Relaxed structures: Ge6SSe3Te2

In Ge6SSe3Te2, every Ge atom was replaced by Cd, Sn or Pb. Each began in the structure of Ge6SSe3Te2, and the atoms and the lattice relaxed within its symmetry.

Ge6SSe3Te2 (P3m1), relaxed in r2SCAN (VASP):
{"group": "P3m1", "cell": {"a": 3.99, "c": 21.376}, "sites": [["Ge", "1a", 0, 0, 0.4865], ["Ge", "1a", 0, 0, 0.9812], ["Ge", "1b", "1/3", "2/3", 0.1608], ["Ge", "1b", "1/3", "2/3", 0.6668], ["Ge", "1c", "2/3", "1/3", 0.3247], ["Ge", "1c", "2/3", "1/3", 0.8195], ["S", "1a", 0, 0, 0.7663], ["Se", "1a", 0, 0, 0.2639], ["Se", "1b", "1/3", "2/3", 0.426], ["Se", "1b", "1/3", "2/3", 0.9208], ["Te", "1c", "2/3", "1/3", 0.0888], ["Te", "1c", "2/3", "1/3", 0.5947]]}

Ge6SSe3Te2 (P3m1), relaxed in PBEsol (GPAW):
{"group": "P3m1", "cell": {"a": 3.978, "c": 19.868}, "sites": [["Ge", "1a", 0, 0, 0.4906], ["Ge", "1a", 0, 0, 0.9838], ["Ge", "1b", "1/3", "2/3", 0.1665], ["Ge", "1b", "1/3", "2/3", 0.6738], ["Ge", "1c", "2/3", "1/3", 0.3288], ["Ge", "1c", "2/3", "1/3", 0.822], ["S", "1a", 0, 0, 0.7606], ["Se", "1a", 0, 0, 0.2594], ["Se", "1b", "1/3", "2/3", 0.4214], ["Se", "1b", "1/3", "2/3", 0.9148], ["Te", "1c", "2/3", "1/3", 0.0855], ["Te", "1c", "2/3", "1/3", 0.5926]]}

Cd6SSe3Te2 (P3m1), unstable to distortion according to a learned potential, relaxed in r2SCAN (VASP):
{"group": "P3m1", "cell": {"a": 4.081, "c": 20.205}, "sites": [["Cd", "1a", 0, 0, 0.4949], ["Cd", "1a", 0, 0, 0.9888], ["Cd", "1b", "1/3", "2/3", 0.1739], ["Cd", "1b", "1/3", "2/3", 0.6797], ["Cd", "1c", "2/3", "1/3", 0.3344], ["Cd", "1c", "2/3", "1/3", 0.8286], ["S", "1a", 0, 0, 0.7537], ["Se", "1a", 0, 0, 0.2536], ["Se", "1b", "1/3", "2/3", 0.415], ["Se", "1b", "1/3", "2/3", 0.909], ["Te", "1c", "2/3", "1/3", 0.0813], ["Te", "1c", "2/3", "1/3", 0.5873]]}

Cd6SSe3Te2 (P3m1), unstable to distortion according to a learned potential, relaxed in PBEsol (GPAW):
{"group": "P3m1", "cell": {"a": 4.012, "c": 20.009}, "sites": [["Cd", "1a", 0, 0, 0.4947], ["Cd", "1a", 0, 0, 0.9883], ["Cd", "1b", "1/3", "2/3", 0.1741], ["Cd", "1b", "1/3", "2/3", 0.6803], ["Cd", "1c", "2/3", "1/3", 0.3344], ["Cd", "1c", "2/3", "1/3", 0.8283], ["S", "1a", 0, 0, 0.7536], ["Se", "1a", 0, 0, 0.2536], ["Se", "1b", "1/3", "2/3", 0.4152], ["Se", "1b", "1/3", "2/3", 0.9089], ["Te", "1c", "2/3", "1/3", 0.0812], ["Te", "1c", "2/3", "1/3", 0.5874]]}

Sn6SSe3Te2 (P3m1), relaxed in r2SCAN (VASP):
{"group": "P3m1", "cell": {"a": 4.303, "c": 21.602}, "sites": [["S", "1a", 0, 0, 0.7455], ["Se", "1a", 0, 0, 0.2471], ["Se", "1b", "1/3", "2/3", 0.4092], ["Se", "1b", "1/3", "2/3", 0.903], ["Sn", "1a", 0, 0, 0.5022], ["Sn", "1a", 0, 0, 0.996], ["Sn", "1b", "1/3", "2/3", 0.1784], ["Sn", "1b", "1/3", "2/3", 0.6843], ["Sn", "1c", "2/3", "1/3", 0.34], ["Sn", "1c", "2/3", "1/3", 0.8337], ["Te", "1c", "2/3", "1/3", 0.0773], ["Te", "1c", "2/3", "1/3", 0.5833]]}

Sn6SSe3Te2 (P3m1), relaxed in PBEsol (GPAW):
{"group": "P3m1", "cell": {"a": 4.261, "c": 20.746}, "sites": [["S", "1a", 0, 0, 0.7534], ["Se", "1a", 0, 0, 0.2535], ["Se", "1b", "1/3", "2/3", 0.4154], ["Se", "1b", "1/3", "2/3", 0.9085], ["Sn", "1a", 0, 0, 0.4961], ["Sn", "1a", 0, 0, 0.9889], ["Sn", "1b", "1/3", "2/3", 0.173], ["Sn", "1b", "1/3", "2/3", 0.6802], ["Sn", "1c", "2/3", "1/3", 0.3345], ["Sn", "1c", "2/3", "1/3", 0.8273], ["Te", "1c", "2/3", "1/3", 0.081], ["Te", "1c", "2/3", "1/3", 0.5882]]}

Pb6SSe3Te2 (P3m1), relaxed in r2SCAN (VASP):
{"group": "P3m1", "cell": {"a": 4.428, "c": 21.683}, "sites": [["Pb", "1a", 0, 0, 0.4954], ["Pb", "1a", 0, 0, 0.9894], ["Pb", "1b", "1/3", "2/3", 0.1723], ["Pb", "1b", "1/3", "2/3", 0.6784], ["Pb", "1c", "2/3", "1/3", 0.3339], ["Pb", "1c", "2/3", "1/3", 0.8278], ["S", "1a", 0, 0, 0.7539], ["Se", "1a", 0, 0, 0.2538], ["Se", "1b", "1/3", "2/3", 0.4157], ["Se", "1b", "1/3", "2/3", 0.9099], ["Te", "1c", "2/3", "1/3", 0.0817], ["Te", "1c", "2/3", "1/3", 0.5877]]}

Pb6SSe3Te2 (P3m1), relaxed in PBEsol (GPAW):
{"group": "P3m1", "cell": {"a": 4.363, "c": 21.373}, "sites": [["Pb", "1a", 0, 0, 0.4958], ["Pb", "1a", 0, 0, 0.9896], ["Pb", "1b", "1/3", "2/3", 0.1728], ["Pb", "1b", "1/3", "2/3", 0.6791], ["Pb", "1c", "2/3", "1/3", 0.3343], ["Pb", "1c", "2/3", "1/3", 0.8279], ["S", "1a", 0, 0, 0.7533], ["Se", "1a", 0, 0, 0.2534], ["Se", "1b", "1/3", "2/3", 0.4154], ["Se", "1b", "1/3", "2/3", 0.9094], ["Te", "1c", "2/3", "1/3", 0.0814], ["Te", "1c", "2/3", "1/3", 0.5876]]}

Sn6SSe3Te2 (P3m1), held on the lattice of Ge6SSe3Te2, relaxed in r2SCAN (VASP):
{"group": "P3m1", "cell": {"a": 3.99, "c": 21.368}, "sites": [["S", "1a", 0, 0, 0.7535], ["Se", "1a", 0, 0, 0.2536], ["Se", "1b", "1/3", "2/3", 0.4155], ["Se", "1b", "1/3", "2/3", 0.9081], ["Sn", "1a", 0, 0, 0.4967], ["Sn", "1a", 0, 0, 0.9899], ["Sn", "1b", "1/3", "2/3", 0.1723], ["Sn", "1b", "1/3", "2/3", 0.679], ["Sn", "1c", "2/3", "1/3", 0.3345], ["Sn", "1c", "2/3", "1/3", 0.8278], ["Te", "1c", "2/3", "1/3", 0.0809], ["Te", "1c", "2/3", "1/3", 0.5883]]}

Sn6SSe3Te2 (P3m1), held on the lattice of Ge6SSe3Te2, relaxed in PBEsol (GPAW):
{"group": "P3m1", "cell": {"a": 3.978, "c": 19.87}, "sites": [["S", "1a", 0, 0, 0.754], ["Se", "1a", 0, 0, 0.2541], ["Se", "1b", "1/3", "2/3", 0.4155], ["Se", "1b", "1/3", "2/3", 0.9067], ["Sn", "1a", 0, 0, 0.4966], ["Sn", "1a", 0, 0, 0.9879], ["Sn", "1b", "1/3", "2/3", 0.1729], ["Sn", "1b", "1/3", "2/3", 0.6815], ["Sn", "1c", "2/3", "1/3", 0.3347], ["Sn", "1c", "2/3", "1/3", 0.8263], ["Te", "1c", "2/3", "1/3", 0.0803], ["Te", "1c", "2/3", "1/3", 0.5895]]}
